Magnetic moments of DyFe6Au2Ga4 (Immm)

The starting structure is that of LuFe6Ga6 (Immm), with Lu replaced by Dy, and the Ga on one of its sites replaced by Au.

VASP relaxed the atoms and the lattice in PBE, with PBE PAW potentials (Fe_pv, Ga_d, Dy_3, Au), a 520 eV cutoff, Gaussian smearing of 0.1 eV and 6×6×6 k-points along the computed cell's own vectors. The spins are collinear and spin–orbit coupling is left out, so no moment has an orbital part. An atom's moment is the part within a sphere round it, so the atoms' moments needn't add up to the cell's. In a test, such moments on V to Ni lay typically 0.2 to 0.4 μB from measured ordered moments. In a test, a search of spin orders like the one below ended with antiparallel spins for three in four known antiferromagnets, and with parallel ones for seven in eight ferromagnets.

Computing times, on virtual CPUs of a shared server
Method | k-points | Work | Runs | Total CPU time
PBE (VASP) | 6×6×6 | 1 cell of 13 atoms, relaxed | 6 | 7.4 h
A total includes any relaxation, mostly from another method's geometry, and further runs for band edges, spin states, other properties or references, whose cells and meshes can differ.

The 4f electrons of Dy are frozen in the core, as in Dy³⁺, so no computed moment includes theirs. By Hund's rules the free ion has 10 μB, from spin and orbit together, and a crystal's field can lower that. The PBE formation energy is against the pure elements, each relaxed by the same method, and has no fitted corrections. In a test on known compounds, such values lay typically 0.05 eV per atom from measured enthalpies, and over 0.18 in one case of ten. It doesn't show whether the crystal is stable against other compounds.

The crystal is orthorhombic (Immm). Its 13-atom cell in POSCAR format:
DyFe6Au2Ga4
1.0
-2.5541 4.2722 4.4284
2.5541 -4.2722 4.4284
2.5541 4.2722 -4.4284
Fe Ga Dy Au
6 4 1 2
Direct
0.7627 0.5 0.2627
0.2373 0.5 0.7373
0 0 0.5
0 0.5 0
0.5 0 0
0.5 0.5 0.5
0.6537 0.6537 0
0.3463 0.3463 0
0.1879 0.6879 0.5
0.8121 0.3121 0.5
0 0 0
0.3379 0 0.3379
0.6621 0 0.6621

Spin moments in μB, without the 4f electrons of Dy, in the same order of atoms:
PBE: 2.23 2.23 2.17 2.17 2.17 2.17 −0.08 −0.08 −0.10 −0.10 −0.28 0.05 0.05

Net spin moment of the 13-atom cell, without the 4f electrons of Dy: PBE gives 12.39 μB
Formation energy: PBE gives −0.203 eV/atom
Volume: PBE gives 14.87 Å³ per atom

In PBE the state given has parallel spins, and no gap or one of under 0.1 eV. Its spins started with sizes of 3 μB on Fe. The crystal was first relaxed from a start with parallel spins, and two other patterns of signs were then tried at that geometry. The first state is the one given. The nearest other had antiparallel spins that cancel, and lay 7 meV per atom of Fe above it. So small a difference leaves the true order open. The relaxation kept the symmetry of the atoms and their starting spins. Any distortions of under 0.02 Å were then averaged out.